Relaxed structures: Na2Cu3Ge4O12

In Na2Cu3Ge4O12, one Ge atom in 8 (5-fold site) was replaced by Si or Sb. All runs used one cell of 42 atoms, in which the atoms and the lattice relaxed.

Na2Cu3Ge4O12 (P-1), spin-polarized, not the ground state, relaxed in r2SCAN (doubtful: this method may have relaxed the cell to another structure than the given one):
{"group": "P-1", "cell": {"a": 5.458, "b": 6.469, "c": 7.561, "alpha": 86.07, "beta": 75.47, "gamma": 89.36}, "sites": [["Cu", "1a", 0, 0, 0], ["Cu", "2i", 0.4883, 0.8536, 0.1785], ["Ge", "2i", 0.261, 0.7781, 0.6367], ["Ge", "2i", 0.3227, 0.3774, 0.1492], ["Na", "2i", 0.1155, 0.282, 0.5944], ["O", "2i", 0.0053, 0.601, 0.71], ["O", "2i", 0.227, 0.001, 0.7612], ["O", "2i", 0.2658, 0.8502, 0.4123], ["O", "2i", 0.2766, 0.1367, 0.0596], ["O", "2i", 0.343, 0.6384, 0.0524], ["O", "2i", 0.4608, 0.3533, 0.3411]]}

Na2Cu3Ge4O12 (P-1), spin-polarized, not the ground state, relaxed in PBEsol (doubtful: this method may have relaxed the cell to another structure than the given one):
{"group": "P-1", "cell": {"a": 5.471, "b": 6.549, "c": 7.558, "alpha": 93.7, "beta": 104.87, "gamma": 90.13}, "sites": [["Cu", "1a", 0, 0, 0], ["Cu", "2i", 0.4886, 0.854, 0.8214], ["Ge", "2i", 0.261, 0.7792, 0.3627], ["Ge", "2i", 0.327, 0.3741, 0.8522], ["Na", "2i", 0.1148, 0.2855, 0.3997], ["O", "2i", 0.0037, 0.6011, 0.286], ["O", "2i", 0.2273, 0.0033, 0.2396], ["O", "2i", 0.2632, 0.8469, 0.5884], ["O", "2i", 0.2781, 0.1308, 0.939], ["O", "2i", 0.3482, 0.6376, 0.9458], ["O", "2i", 0.46, 0.3501, 0.657]]}

Na2Cu3Ge4O12 (P-1), spin-polarized, not the ground state, relaxed in r2SCAN+D3(BJ) (doubtful: this method may have relaxed the cell to another structure than the given one):
{"group": "P-1", "cell": {"a": 5.442, "b": 6.382, "c": 7.538, "alpha": 85.93, "beta": 75.55, "gamma": 88.65}, "sites": [["Cu", "1a", 0, 0, 0], ["Cu", "2i", 0.4881, 0.854, 0.1779], ["Ge", "2i", 0.2637, 0.7758, 0.6359], ["Ge", "2i", 0.318, 0.3805, 0.1506], ["Na", "2i", 0.1147, 0.2765, 0.5913], ["O", "2i", 0.0098, 0.5969, 0.708], ["O", "2i", 0.2281, 0.0002, 0.7621], ["O", "2i", 0.2663, 0.856, 0.4124], ["O", "2i", 0.2753, 0.1381, 0.0601], ["O", "2i", 0.3388, 0.642, 0.0498], ["O", "2i", 0.4567, 0.3593, 0.343]]}

Si substituting for Ge (5-fold site) in Na2Cu3Ge4O12 (P-1), 1 in 8, spin-polarized, not the ground state, relaxed in PBEsol:
42
Lattice="3.6653 -0.5012 -7.2063 -5.5949 -6.3676 -0.2226 -5.2759 6.705 0.0225" pbc="T T T"
Cu -1.942 -6.838 -7.41
O -5.288 -2.575 -7.041
O 0.16 -2.841 -6.864
O -5.623 0.829 -6.937
O -0.116 0.479 -6.806
Ge 0.344 2.102 -6.156
Si -5.111 2.275 -6.248
Cu -4.255 -1.162 -6.084
Cu 1.15 -1.328 -5.942
O -8.022 -0.066 -5.654
O -2.573 -0.268 -5.579
O -1.282 -4.204 -5.315
O -1.212 2.357 -5.177
O -4.15 -4.336 -4.95
O -4.077 2.111 -4.93
Ge -2.623 -5.249 -4.777
Ge -2.529 1.266 -4.694
Na -1.748 -2.103 -4.439
O -5.063 -1.073 -4.405
O 0.32 -1.214 -4.273
Na -1.571 4.47 -4.323
O -7.54 1.138 -3.093
O -2.17 0.95 -3.032
Na -5.413 1.9 -3.007
Na -0.033 1.714 -2.9
Ge -4.686 -1.443 -2.755
O -3.162 -2.341 -2.566
Ge -4.557 5.112 -2.609
O -3.02 4.218 -2.496
O -5.996 -2.535 -2.257
O -5.824 3.984 -2.077
O -4.623 0.068 -1.833
O 0.806 -0.084 -1.71
Cu -8.388 1.191 -1.419
Ge -7.541 -2.266 -1.278
Cu -2.949 0.979 -1.336
Ge -2.097 -2.469 -1.112
O -7.089 -0.65 -0.608
O -1.651 -0.852 -0.451
O -1.928 2.413 -0.391
O -7.372 2.569 -0.393
Cu -5.435 0.164 -0.106

Sb substituting for Ge (5-fold site) in Na2Cu3Ge4O12 (P-1), 1 in 8, spin-polarized, not the ground state, relaxed in r2SCAN (doubtful: the cells may differ in a second way, such as a distortion that only some of them made, so their differences needn't come from the stated change):
42
Lattice="3.7828 -0.3409 -7.447 -5.7798 -6.3548 -0.091 -5.1992 6.4727 0.0145" pbc="T T T"
Cu 3.686 -0.371 -7.444
O -5.586 0.624 -7.096
O -0.001 0.77 -7.051
O -5.271 -2.63 -7.012
O -0.348 -2.276 -6.759
Sb -5.241 2.364 -6.406
Cu -4.204 -1.194 -6.202
Cu 1.156 -1.184 -6.105
Ge 0.218 2.227 -6.11
O -2.573 -0.083 -5.822
O 2.861 -0.278 -5.703
O -1.606 -4.105 -5.194
O -1.294 2.464 -5.181
O -4.065 2.204 -4.877
O -4.436 -4.362 -4.83
Ge -2.904 -5.234 -4.738
Ge -2.544 1.284 -4.733
Na -1.665 -1.836 -4.619
O -4.945 -0.906 -4.455
Na -7.146 -1.732 -4.413
O 0.49 -1.133 -4.312
O -7.667 0.719 -3.138
O -2.216 0.751 -3.136
Na -5.525 1.561 -3.149
Ge -4.592 -1.401 -2.838
Na -0.079 1.585 -2.826
O -3.06 -2.298 -2.728
Ge -4.34 4.853 -2.69
O -2.806 4 -2.534
O -5.891 -2.512 -2.397
O -5.612 3.67 -2.19
O -4.563 0.002 -1.78
O -4.423 6.265 -1.678
Ge -1.925 -2.411 -1.373
Cu -8.402 0.821 -1.392
Cu -2.9 1.025 -1.359
Ge -7.371 -2.486 -1.304
O -1.489 2.209 -0.7
O -7.085 -0.943 -0.486
O -1.769 -0.951 -0.447
O -7.545 2.642 -0.398
Cu -5.407 0.034 -0.046

Sb substituting for Ge (5-fold site) in Na2Cu3Ge4O12 (P-1), 1 in 8, spin-polarized, not the ground state, relaxed in PBEsol:
42
Lattice="3.7338 -0.4474 -7.346 -5.7212 -6.4269 -0.1856 -5.2645 6.6535 0.0312" pbc="T T T"
Cu -1.721 -0.355 -7.41
O -5.307 -2.612 -7.099
O -5.618 0.615 -7.055
O -0.086 0.582 -6.982
O -0.279 -2.452 -6.757
Sb -5.211 2.364 -6.348
Ge 0.369 2.147 -6.245
Cu 1.132 -1.278 -6.072
Cu -4.295 -1.172 -6.129
O -2.607 -0.166 -5.696
O -2.408 6.245 -5.598
O -1.188 2.405 -5.251
O -1.503 -4.272 -5.153
O -4.316 -4.443 -4.958
Ge -2.837 -5.406 -4.781
O -4.006 2.218 -4.825
Ge -2.459 1.288 -4.707
Na -1.685 -1.996 -4.637
Na -7.224 -1.913 -4.537
O -5.113 -1.046 -4.426
O 0.44 -1.113 -4.323
Na -5.716 -4.74 -3.067
O -7.693 0.769 -3.137
O -2.125 0.899 -3.055
Na -5.552 1.686 -3.068
Ge -4.731 -1.456 -2.783
O -3.157 -2.324 -2.725
Ge -4.436 5.057 -2.68
O -2.917 4.16 -2.486
O -5.994 -2.585 -2.219
O -5.733 3.869 -2.249
O -4.63 0.018 -1.814
O 0.769 -0.157 -1.706
Ge -1.971 -2.408 -1.401
Cu -8.411 0.921 -1.422
Cu -2.94 1.003 -1.355
Ge -7.568 -2.359 -1.214
O -1.742 -0.933 -0.484
O -7.142 -0.745 -0.525
O -7.51 2.734 -0.469
O -1.849 2.39 -0.369
Cu -0.059 -0.053 -0.004

Sb substituting for Ge (5-fold site) in Na2Cu3Ge4O12 (P-1), 1 in 8, spin-polarized, not the ground state, relaxed in r2SCAN+D3(BJ) (doubtful: the cells may differ in a second way, such as a distortion that only some of them made, so their differences needn't come from the stated change):
42
Lattice="3.7752 -0.3299 -7.4145 -5.788 -6.3154 -0.093 -5.1519 6.3827 0.0278" pbc="T T T"
Cu 3.679 -0.36 -7.413
O -5.269 -2.616 -7.01
O -5.558 0.575 -7.041
O 0.004 0.756 -7.014
O -0.366 -2.24 -6.754
Sb -5.217 2.316 -6.366
Cu -4.196 -1.194 -6.176
Cu 1.147 -1.167 -6.083
Ge 0.22 2.216 -6.085
O -2.568 -0.085 -5.797
O 2.849 -0.266 -5.681
O -1.629 -4.053 -5.174
O -1.291 2.46 -5.16
O -4.449 -4.313 -4.801
O -4.051 2.184 -4.828
Ge -2.92 -5.186 -4.719
Ge -2.527 1.273 -4.701
Na -1.669 -1.807 -4.583
Na -7.124 -1.729 -4.364
O -4.935 -0.914 -4.43
O 0.478 -1.109 -4.294
O -7.63 0.654 -3.116
O -2.185 0.711 -3.118
Na -5.502 1.496 -3.14
Ge -4.575 -1.426 -2.821
Na -0.06 1.547 -2.825
O -3.045 -2.324 -2.722
Ge -4.294 4.763 -2.67
O -2.761 3.911 -2.524
O -5.866 -2.539 -2.373
O -5.554 3.573 -2.164
O -4.538 -0.024 -1.768
O -4.369 6.17 -1.655
Ge -1.914 -2.418 -1.365
Cu -8.359 0.762 -1.369
Ge -7.348 -2.509 -1.284
Cu -2.874 0.99 -1.345
O -1.454 2.156 -0.66
O -7.062 -0.958 -0.487
O -1.764 -0.953 -0.453
O -7.489 2.559 -0.364
Cu -5.39 0.014 -0.043
